Ti4Nb3MoFe4 (P2/m)

This crystal was derived from ScMoFe (Imma) by replacing Sc by Ti, then replacing 75% of the Mo by Nb in an ordered pattern.

How was it computed?
The geometry is from r2SCAN (VASP, 450 eV cutoff) under symmetry constraints. Values from PBEsol (Quantum ESPRESSO) and the machine-learned potential MACE-MPA-0 follow a separate relaxation.

Computing times, on virtual CPUs of a shared AMD EPYC server
Method | k-points | One run
r2SCAN (VASP) | 6×6×5 | not given
r2SCAN (GPAW) | 6×6×5 | 10 min on 8 CPUs
PBEsol (Quantum ESPRESSO) | 6×6×5 | not given
MACE-MPA-0 | n/a | under 1 s on 1 CPU
One run is the wall time to compute the 12-atom cell from scratch, at fixed geometry with those k-points, plus any analysis of its bands, orbitals and charges, which differs between methods.

The properties listed below are for a state with no moment on Fe. The density of states is a broadened average over interpolated bands, and can be 20% or more from the value at the Fermi level itself.

Where are the atoms?
The crystal is monoclinic (P2/m). Its primitive cell in POSCAR format:
Ti4Nb3MoFe4
1.0
-5.3759 0 0.0043
0 -5.179 0
-0.0046 0 6.4799
Ti Fe Nb Mo
4 4 3 1
Direct
0.0037 0.75 0.6384
0.4966 0.25 0.1465
0.4963 0.75 0.8616
0.0034 0.25 0.3535
0.0047 0.9982 0.0018
0.4953 0.5018 0.4982
0.0047 0.5018 0.0018
0.4953 0.9982 0.4982
0.75 0.75 0.25
0.25 0.25 0.75
0.75 0.25 0.75
0.25 0.75 0.25

What does the calculation predict?
Property | r2SCAN | PBEsol | MACE-MPA-0
Formation energy (eV/atom) | 0.093 | n/a | −0.024
Volume per atom (Å³) | 15.03 | 14.70 | 15.40
Bulk modulus (GPa) | n/a | n/a | 162
Density of states within 0.4 eV of E_F (states/eV per atom) | 0.88 | 1.00 | n/a

It has no band gap in r2SCAN, and the states at the Fermi level are mainly Fe d and Ti d.

What is known of its stability?
At 0 K, MACE-MPA-0 finds no imaginary vibration in a supercell of 48 atoms. In r2SCAN it is unstable against its elements.